Trigonal KNaCd2Bi2 from first principles

This crystal was modelled from KNaCd2Sb2 (P-3m1) by replacing Sb by Bi.

Method
Structure relaxed by r2SCAN in the program VASP. Relaxed separately: PBEsol (VASP) and the machine-learned potential PET-OMAD-S.

Computing times, on virtual CPUs of a shared Intel Xeon server
Method | k-points | One run
r2SCAN (VASP) | 9×9×5 | not given
r2SCAN (GPAW) | 9×9×5 | 3.8 min on 6 CPUs
PBEsol (VASP) | 9×9×5 | not given
HSE06 (VASP) | 8×8×6 | not given
PET-OMAD-S | n/a | under 1 s on 1 CPU
One run is the wall time to compute the 6-atom cell from scratch, at fixed geometry with those k-points, plus any analysis of its bands, orbitals and charges, which differs between methods. HSE06 (VASP) takes its exact exchange from every second k-point along each axis.

The density of states is a broadened average over interpolated bands, and can be 20% or more from the value at the Fermi level itself.

Structure
The crystal is trigonal (P-3m1). Its primitive cell in extended XYZ format, in Å:
6
Lattice="4.9624 0 0 -2.4812 4.2975 0 0 0 8.8686" pbc="T T T"
Na 0 0 4.434
K 0 0 0
Cd 0 2.865 3.123
Cd 2.481 1.433 5.745
Bi 0 2.865 6.517
Bi 2.481 1.433 2.352

Properties
Property | r2SCAN | PBEsol | PET-OMAD-S
Formation energy (eV/atom) | −0.376 | −0.265 | −0.263
Volume per atom (Å³) | 31.52 | 30.57 | 30.73
Bulk modulus (GPa) | n/a | n/a | 20
Density of states within 0.4 eV of E_F (states/eV per atom) | 0.10 | 0.11 | n/a

It has no band gap in r2SCAN, and the states at the Fermi level are mainly Bi p. It has none in HSE06 either.

Stability
At 0 K, PET-OMAD-S finds no imaginary vibration in a supercell of 48 atoms.